Relaxed structures: Lu2Pd2Pb

One point defect at a time was put into Lu2Pd2Pb: Pd vacancy; Lu vacancy. The perfect cell has 30 atoms. Its lattice was held, and the atoms relaxed.

A neutral Pd vacancy in Lu2Pd2Pb (P4/mbm), 30-atom cell, relaxed in r2SCAN (VASP):
{"group": "Amm2", "cell": {"a": 10.785, "b": 10.912, "c": 10.912}, "sites": [["Lu", "2b", 0.5, 0, 0.3315], ["Lu", "2b", 0.5, 0, 0.6655], ["Lu", "4c", 0.1645, 0, 0.3269], ["Lu", "4c", 0.1678, 0, 0.6721], ["Lu", "4e", 0.5, 0.1737, 0.003], ["Lu", "8f", 0.1669, 0.169, 0.0004], ["Pb", "4d", 0, 0.247, 0.7524], ["Pb", "8f", 0.3328, 0.2494, 0.7509], ["Pd", "2a", 0, 0, 0.1144], ["Pd", "4c", 0.3353, 0, 0.1255], ["Pd", "4c", 0.3382, 0, 0.8737], ["Pd", "4d", 0, 0.126, 0.5012], ["Pd", "8f", 0.3279, 0.1258, 0.5]]}

A neutral Pd vacancy in Lu2Pd2Pb (P4/mbm), 30-atom cell, relaxed in PBEsol (VASP):
{"group": "Amm2", "cell": {"a": 10.642, "b": 10.846, "c": 10.846}, "sites": [["Lu", "2b", 0.5, 0, 0.3345], ["Lu", "2b", 0.5, 0, 0.6641], ["Lu", "4c", 0.1647, 0, 0.3268], ["Lu", "4c", 0.1664, 0, 0.6745], ["Lu", "4e", 0.5, 0.1748, 0.0028], ["Lu", "8f", 0.1668, 0.1671, 0.9985], ["Pb", "4d", 0, 0.2488, 0.7511], ["Pb", "8f", 0.3326, 0.2499, 0.7506], ["Pd", "2a", 0, 0, 0.1157], ["Pd", "4c", 0.337, 0, 0.1258], ["Pd", "4c", 0.3411, 0, 0.8738], ["Pd", "4d", 0, 0.1262, 0.5014], ["Pd", "8f", 0.3252, 0.1258, 0.5008]]}

A neutral Lu vacancy in Lu2Pd2Pb (P4/mbm), 30-atom cell, relaxed in r2SCAN (VASP):
{"group": "Amm2", "cell": {"a": 10.785, "b": 10.912, "c": 10.912}, "sites": [["Lu", "2a", 0, 0, 0.3298], ["Lu", "4c", 0.3294, 0, 0.6732], ["Lu", "4c", 0.332, 0, 0.3306], ["Lu", "4d", 0, 0.1731, 0.0027], ["Lu", "8f", 0.3302, 0.17, 0.9977], ["Pb", "4e", 0.5, 0.249, 0.2501], ["Pb", "8f", 0.1595, 0.245, 0.7486], ["Pd", "2b", 0.5, 0, 0.1257], ["Pd", "2b", 0.5, 0, 0.8727], ["Pd", "4c", 0.154, 0, 0.8704], ["Pd", "4c", 0.1669, 0, 0.1257], ["Pd", "4e", 0.5, 0.1266, 0.5025], ["Pd", "8f", 0.1677, 0.1267, 0.5016]]}

A neutral Lu vacancy in Lu2Pd2Pb (P4/mbm), 30-atom cell, relaxed in PBEsol (VASP):
{"group": "Amm2", "cell": {"a": 10.642, "b": 10.846, "c": 10.846}, "sites": [["Lu", "2a", 0, 0, 0.3295], ["Lu", "4c", 0.3284, 0, 0.6737], ["Lu", "4c", 0.3323, 0, 0.3318], ["Lu", "4d", 0, 0.1725, 0.0034], ["Lu", "8f", 0.3302, 0.17, 0.9964], ["Pb", "4e", 0.5, 0.2486, 0.2495], ["Pb", "8f", 0.1599, 0.2451, 0.7488], ["Pd", "2b", 0.5, 0, 0.1256], ["Pd", "2b", 0.5, 0, 0.8728], ["Pd", "4c", 0.1515, 0, 0.8698], ["Pd", "4c", 0.168, 0, 0.1255], ["Pd", "4e", 0.5, 0.1264, 0.503], ["Pd", "8f", 0.1664, 0.1265, 0.502]]}
